Relaxed structures: Nb2GaC

In Nb2GaC, one C atom in 8 was replaced by B or P. All runs used one cell of 32 atoms, in which the atoms and the lattice relaxed.

B substituting for C in Nb2GaC (P63/mmc), 1 in 8, relaxed in PBE (VASP):
{"group": "P-3m1", "cell": {"a": 6.305, "c": 13.634}, "sites": [["B", "1a", 0, 0, 0], ["C", "1b", 0, 0, 0.5], ["C", "3e", 0, 0.5, 0], ["C", "3f", 0, 0.5, 0.5], ["Ga", "2d", "1/3", "2/3", 0.2516], ["Ga", "6i", 0.1675, 0.335, 0.7497], ["Nb", "2d", "1/3", "2/3", 0.5883], ["Nb", "2d", "1/3", "2/3", 0.9111], ["Nb", "6i", 0.1665, 0.3329, 0.4109], ["Nb", "6i", 0.1686, 0.3372, 0.0907]]}

P substituting for C in Nb2GaC (P63/mmc), 1 in 8, relaxed in PBE (VASP):
{"group": "P-3m1", "cell": {"a": 6.39, "c": 13.558}, "sites": [["C", "1b", 0, 0, 0.5], ["C", "3e", 0, 0.5, 0], ["C", "3f", 0, 0.5, 0.5], ["Ga", "2d", "1/3", "2/3", 0.2559], ["Ga", "6i", 0.1698, 0.3396, 0.7486], ["Nb", "2d", "1/3", "2/3", 0.5868], ["Nb", "2d", "1/3", "2/3", 0.9122], ["Nb", "6i", 0.1661, 0.3322, 0.4119], ["Nb", "6i", 0.1764, 0.3528, 0.0947], ["P", "1a", 0, 0, 0]]}
